Relaxed structures: MgSiO3

In MgSiO3, one Si atom in 8 was replaced by Cd, Pt or Au. All runs used one cell of 40 atoms, in which the atoms and the lattice relaxed.

MgSiO3 (R-3), relaxed in LC-ωPBE:
{"group": "R-3", "cell": {"a": 4.721, "c": 13.555}, "sites": [["Mg", "6c", 0, 0, 0.1402], ["O", "18f", 0.0112, 0.3812, 0.9267], ["Si", "6c", 0, 0, 0.3419]]}

Cd substituting for Si in MgSiO3 (R-3), 1 in 8, spin-polarized, relaxed in HSE06:
{"group": "R3", "cell": {"a": 9.625, "c": 13.616}, "sites": [["Cd", "3a", 0, 0, 0.6478], ["Mg", "3a", 0, 0, 0.1403], ["Mg", "3a", 0, 0, 0.858], ["Mg", "9b", 0.0082, 0.5066, 0.8598], ["Mg", "9b", 0.1641, 0.3338, 0.469], ["O", "9b", 0.0003, 0.1793, 0.9288], ["O", "9b", 0.0073, 0.8188, 0.0745], ["O", "9b", 0.0097, 0.3135, 0.0726], ["O", "9b", 0.0242, 0.6721, 0.5959], ["O", "9b", 0.0306, 0.2086, 0.587], ["O", "9b", 0.0331, 0.8488, 0.7473], ["O", "9b", 0.1608, 0.0215, 0.2609], ["O", "9b", 0.1716, 0.1479, 0.4078], ["Si", "3a", 0, 0, 0.3429], ["Si", "9b", 0.1652, 0.8317, 0.992], ["Si", "9b", 0.1705, 0.3457, 0.6748]]}

Cd substituting for Si in MgSiO3 (R-3), 1 in 8, spin-polarized, relaxed in PBEsol:
{"group": "R3", "cell": {"a": 9.666, "c": 13.64}, "sites": [["Cd", "3a", 0, 0, 0.6456], ["Mg", "3a", 0, 0, 0.1406], ["Mg", "3a", 0, 0, 0.8551], ["Mg", "9b", 0.0076, 0.5061, 0.8601], ["Mg", "9b", 0.165, 0.3346, 0.4684], ["O", "9b", 0.0079, 0.8193, 0.0749], ["O", "9b", 0.0097, 0.3134, 0.0731], ["O", "9b", 0.0238, 0.6717, 0.5957], ["O", "9b", 0.0316, 0.2107, 0.5864], ["O", "9b", 0.0331, 0.8489, 0.7477], ["O", "9b", 0.1547, 0.488, 0.5954], ["O", "9b", 0.1606, 0.0212, 0.2607], ["O", "9b", 0.1718, 0.1476, 0.4086], ["Si", "3a", 0, 0, 0.3435], ["Si", "9b", 0.1656, 0.8319, 0.992], ["Si", "9b", 0.1706, 0.3445, 0.6756]]}

Cd substituting for Si in MgSiO3 (R-3), 1 in 8, spin-polarized, relaxed in r2SCAN:
{"group": "R3", "cell": {"a": 9.64, "c": 13.613}, "sites": [["Cd", "3a", 0, 0, 0.6458], ["Mg", "3a", 0, 0, 0.1411], ["Mg", "3a", 0, 0, 0.8554], ["Mg", "9b", 0.008, 0.5063, 0.8594], ["Mg", "9b", 0.1649, 0.3347, 0.4691], ["O", "9b", 0.0002, 0.1787, 0.9287], ["O", "9b", 0.0075, 0.8195, 0.0747], ["O", "9b", 0.0097, 0.3136, 0.0728], ["O", "9b", 0.0236, 0.6717, 0.5959], ["O", "9b", 0.031, 0.2106, 0.5866], ["O", "9b", 0.033, 0.8484, 0.7475], ["O", "9b", 0.1608, 0.0212, 0.2609], ["O", "9b", 0.1715, 0.148, 0.4084], ["Si", "3a", 0, 0, 0.3437], ["Si", "9b", 0.1655, 0.8318, 0.9917], ["Si", "9b", 0.1706, 0.345, 0.6756]]}

Cd substituting for Si in MgSiO3 (R-3), 1 in 8, spin-polarized, relaxed in LC-ωPBE:
{"group": "R3", "cell": {"a": 9.613, "c": 13.601}, "sites": [["Cd", "3a", 0, 0, 0.6495], ["Mg", "3a", 0, 0, 0.1398], ["Mg", "3a", 0, 0, 0.8598], ["Mg", "9b", 0.0004, 0.4961, 0.137], ["Mg", "9b", 0.0075, 0.506, 0.8598], ["O", "9b", 0.0018, 0.1798, 0.9287], ["O", "9b", 0.0057, 0.8167, 0.0743], ["O", "9b", 0.0104, 0.3135, 0.0726], ["O", "9b", 0.0252, 0.6735, 0.5952], ["O", "9b", 0.0294, 0.2058, 0.5881], ["O", "9b", 0.0333, 0.8509, 0.7475], ["O", "9b", 0.1612, 0.0223, 0.2605], ["O", "9b", 0.1714, 0.1486, 0.4073], ["Si", "3a", 0, 0, 0.3425], ["Si", "9b", 0.1641, 0.8306, 0.9918], ["Si", "9b", 0.1688, 0.3461, 0.6734]]}

Pt substituting for Si in MgSiO3 (R-3), 1 in 8, relaxed in HSE06:
{"group": "R3", "cell": {"a": 9.572, "c": 13.595}, "sites": [["Mg", "3a", 0, 0, 0.1399], ["Mg", "3a", 0, 0, 0.861], ["Mg", "9b", 0.0038, 0.4983, 0.1384], ["Mg", "9b", 0.0064, 0.5061, 0.8601], ["O", "9b", 0.0072, 0.3127, 0.0731], ["O", "9b", 0.0072, 0.8183, 0.0735], ["O", "9b", 0.0218, 0.8446, 0.743], ["O", "9b", 0.0248, 0.1936, 0.5901], ["O", "9b", 0.0254, 0.6722, 0.594], ["O", "9b", 0.1513, 0.4827, 0.5939], ["O", "9b", 0.1608, 0.0205, 0.2604], ["O", "9b", 0.1722, 0.1473, 0.4073], ["Pt", "3a", 0, 0, 0.658], ["Si", "3a", 0, 0, 0.3424], ["Si", "9b", 0.0001, 0.5007, 0.6582], ["Si", "9b", 0.1703, 0.3428, 0.6743]]}

Pt substituting for Si in MgSiO3 (R-3), 1 in 8, relaxed in PBEsol:
{"group": "R3", "cell": {"a": 9.618, "c": 13.613}, "sites": [["Mg", "3a", 0, 0, 0.1399], ["Mg", "3a", 0, 0, 0.8602], ["Mg", "9b", 0.0037, 0.4981, 0.1382], ["Mg", "9b", 0.0063, 0.5064, 0.8602], ["O", "9b", 0.0073, 0.8183, 0.0739], ["O", "9b", 0.0076, 0.3125, 0.0737], ["O", "9b", 0.0219, 0.8445, 0.7435], ["O", "9b", 0.0246, 0.1942, 0.5902], ["O", "9b", 0.0257, 0.6723, 0.5934], ["O", "9b", 0.1512, 0.4824, 0.5933], ["O", "9b", 0.1606, 0.0204, 0.26], ["O", "9b", 0.1724, 0.1474, 0.4078], ["Pt", "3a", 0, 0, 0.6578], ["Si", "3a", 0, 0, 0.3428], ["Si", "9b", 0.0001, 0.5007, 0.6579], ["Si", "9b", 0.1702, 0.3428, 0.6745]]}

Pt substituting for Si in MgSiO3 (R-3), 1 in 8, relaxed in r2SCAN:
{"group": "R3", "cell": {"a": 9.591, "c": 13.59}, "sites": [["Mg", "3a", 0, 0, 0.1405], ["Mg", "3a", 0, 0, 0.8599], ["Mg", "9b", 0.0035, 0.4981, 0.1386], ["Mg", "9b", 0.0064, 0.5062, 0.8596], ["O", "9b", 0.0071, 0.8186, 0.0737], ["O", "9b", 0.0074, 0.3128, 0.0733], ["O", "9b", 0.0222, 0.8442, 0.7435], ["O", "9b", 0.0247, 0.1948, 0.59], ["O", "9b", 0.0252, 0.6722, 0.5938], ["O", "9b", 0.1516, 0.4831, 0.5936], ["O", "9b", 0.1608, 0.0203, 0.2602], ["O", "9b", 0.1721, 0.1476, 0.4076], ["Pt", "3a", 0, 0, 0.6576], ["Si", "3a", 0, 0, 0.343], ["Si", "9b", 0.0001, 0.5007, 0.6578], ["Si", "9b", 0.1703, 0.3431, 0.6746]]}

Pt substituting for Si in MgSiO3 (R-3), 1 in 8, relaxed in LC-ωPBE:
{"group": "R3", "cell": {"a": 9.562, "c": 13.586}, "sites": [["Mg", "3a", 0, 0, 0.1402], ["Mg", "3a", 0, 0, 0.861], ["Mg", "9b", 0.0034, 0.4983, 0.1389], ["Mg", "9b", 0.0063, 0.5059, 0.8597], ["O", "9b", 0.0071, 0.3126, 0.0731], ["O", "9b", 0.0071, 0.8181, 0.0734], ["O", "9b", 0.0216, 0.8453, 0.7426], ["O", "9b", 0.0245, 0.1926, 0.5903], ["O", "9b", 0.0255, 0.6723, 0.594], ["O", "9b", 0.151, 0.4825, 0.5939], ["O", "9b", 0.161, 0.0207, 0.2604], ["O", "9b", 0.1721, 0.1473, 0.4072], ["Pt", "3a", 0, 0, 0.6581], ["Si", "3a", 0, 0, 0.3425], ["Si", "9b", 0, 0.5007, 0.6582], ["Si", "9b", 0.1701, 0.3426, 0.6743]]}

Au substituting for Si in MgSiO3 (R-3), 1 in 8, spin-polarized, relaxed in HSE06:
40
Lattice="0.0305 -5.579 -4.5612 -4.7806 2.7768 -4.5131 4.7965 2.7507 -4.546" pbc="T T T"
Mg 0.031 -0.031 -11.715
O 0.897 -1.202 -10.079
O -1.41 -0.213 -10.076
O 0.6 1.308 -10.07
Si -2.365 -1.433 -9.187
Si 2.425 -1.416 -9.207
Si 0.018 2.745 -9.196
Si 0.018 -0.031 -8.957
O 1.863 -2.759 -8.119
O -3.002 -2.735 -8.073
O -0.919 -1.252 -8.069
O 3.874 -1.291 -8.088
O -3.224 -0.26 -8.08
O 1.549 -0.241 -8.075
O -0.583 1.409 -8.081
O 1.43 2.91 -8.084
O -0.811 3.964 -8.067
Mg 0.059 -2.79 -7.237
Mg -2.382 1.324 -7.182
Mg 2.386 1.37 -7.237
Mg 2.482 -1.428 -6.463
Mg -0.021 2.837 -6.45
Mg -2.397 -1.455 -6.443
O 0.738 -1.766 -5.653
O -1.72 0.214 -5.571
O 3.278 0.203 -5.555
O 1.078 1.417 -5.612
O 0.884 -4.105 -5.533
O -1.44 -2.955 -5.517
O -3.877 1.253 -5.518
O -1.788 2.718 -5.484
O 3.049 2.749 -5.523
Au 0.053 0.008 -4.708
Si 0.045 -2.891 -4.477
Si 2.494 1.446 -4.452
Si -2.458 1.425 -4.384
O -0.582 -1.476 -3.531
O 1.626 0.191 -3.524
O -1.047 1.297 -3.367
Mg -0.016 -0.004 -1.901

Au substituting for Si in MgSiO3 (R-3), 1 in 8, spin-polarized, relaxed in PBEsol:
40
Lattice="0.03 -5.6043 -4.5659 -4.8041 2.7905 -4.5199 4.8199 2.765 -4.5522" pbc="T T T"
Mg 0.03 -0.028 -11.729
O 0.899 -1.205 -10.097
O -1.416 -0.212 -10.094
O 0.602 1.314 -10.088
Si -2.377 -1.438 -9.203
Si 2.436 -1.42 -9.222
Si 0.018 2.759 -9.213
Si 0.018 -0.029 -8.963
O 1.875 -2.766 -8.121
O -3.018 -2.745 -8.08
O -0.925 -1.256 -8.072
O 3.891 -1.295 -8.093
O -3.239 -0.265 -8.083
O 1.556 -0.242 -8.078
O -0.586 1.419 -8.084
O 1.431 2.927 -8.088
O -0.814 3.984 -8.075
Mg 0.059 -2.806 -7.251
Mg 2.399 1.381 -7.251
Mg -2.397 1.333 -7.197
Mg -2.407 -1.462 -6.45
Mg 2.493 -1.43 -6.468
Mg -0.024 2.849 -6.458
O 0.745 -1.782 -5.66
O -1.743 0.219 -5.581
O 3.294 0.207 -5.569
O 1.093 1.435 -5.623
O 0.886 -4.123 -5.547
O -1.446 -2.968 -5.53
O -3.895 1.26 -5.533
O -1.798 2.731 -5.499
O 3.064 2.762 -5.538
Au 0.053 0.008 -4.726
Si 0.045 -2.904 -4.477
Si 2.506 1.455 -4.454
Si -2.469 1.431 -4.386
O -0.583 -1.488 -3.526
O 1.637 0.199 -3.517
O -1.058 1.301 -3.361
Mg -0.015 -0.005 -1.92

Au substituting for Si in MgSiO3 (R-3), 1 in 8, spin-polarized, relaxed in r2SCAN:
40
Lattice="0.0303 -5.5904 -4.5586 -4.7911 2.7831 -4.5117 4.8057 2.7566 -4.5434" pbc="T T T"
Mg 0.029 -0.03 -11.7
O 0.898 -1.206 -10.076
O -1.415 -0.212 -10.072
O 0.602 1.311 -10.067
Si -2.37 -1.436 -9.189
Si 2.429 -1.418 -9.208
Si 0.017 2.75 -9.198
Si 0.017 -0.03 -8.944
O 1.866 -2.761 -8.111
O -3.013 -2.74 -8.068
O -0.919 -1.257 -8.06
O 3.884 -1.296 -8.082
O -3.23 -0.262 -8.073
O 1.552 -0.238 -8.066
O -0.588 1.412 -8.071
O 1.429 2.916 -8.077
O -0.813 3.977 -8.061
Mg 0.058 -2.801 -7.23
Mg -2.392 1.33 -7.177
Mg 2.392 1.376 -7.23
Mg 2.486 -1.43 -6.465
Mg -0.023 2.842 -6.453
Mg -2.402 -1.458 -6.447
O 0.747 -1.781 -5.65
O -1.742 0.216 -5.573
O 3.284 0.201 -5.554
O 1.09 1.435 -5.614
O 0.884 -4.117 -5.535
O -1.444 -2.959 -5.517
O -3.889 1.259 -5.521
O -1.791 2.725 -5.485
O 3.06 2.755 -5.523
Au 0.051 0.008 -4.72
Si 0.046 -2.898 -4.469
Si -2.466 1.428 -4.376
Si 2.5 1.452 -4.444
O -0.584 -1.489 -3.52
O 1.634 0.198 -3.512
O -1.056 1.302 -3.359
Mg -0.014 -0.004 -1.919

Au substituting for Si in MgSiO3 (R-3), 1 in 8, spin-polarized, relaxed in LC-ωPBE:
40
Lattice="0.0295 -5.5693 -4.5556 -4.775 2.7735 -4.5104 4.7894 2.7477 -4.5416" pbc="T T T"
Mg 0.029 -0.028 -11.7
O 0.896 -1.198 -10.069
O -1.411 -0.212 -10.067
O 0.596 1.309 -10.061
Si -2.362 -1.429 -9.181
Si 2.421 -1.411 -9.199
Si 0.016 2.743 -9.189
Si 0.017 -0.029 -8.948
O 1.858 -2.754 -8.11
O -2.997 -2.73 -8.068
O 3.868 -1.285 -8.082
O -0.918 -1.249 -8.063
O -3.222 -0.257 -8.072
O 1.546 -0.238 -8.069
O -0.584 1.408 -8.075
O 1.428 2.908 -8.076
O -0.814 3.959 -8.063
Mg 0.056 -2.788 -7.218
Mg -2.381 1.326 -7.167
Mg 2.384 1.372 -7.221
Mg 2.476 -1.425 -6.461
Mg -2.395 -1.45 -6.443
Mg -0.021 2.832 -6.449
O 0.733 -1.743 -5.64
O -1.704 0.21 -5.563
O 1.063 1.406 -5.602
O 0.883 -4.093 -5.528
O -1.436 -2.949 -5.514
O 3.271 0.205 -5.55
O -3.872 1.25 -5.513
O -1.788 2.713 -5.483
O 3.04 2.746 -5.519
Au 0.05 0.008 -4.699
Si 0.046 -2.882 -4.471
Si -2.454 1.421 -4.38
Si 2.487 1.444 -4.447
O -0.581 -1.462 -3.532
O 1.611 0.187 -3.528
O -1.035 1.289 -3.376
Mg -0.015 -0.005 -1.896
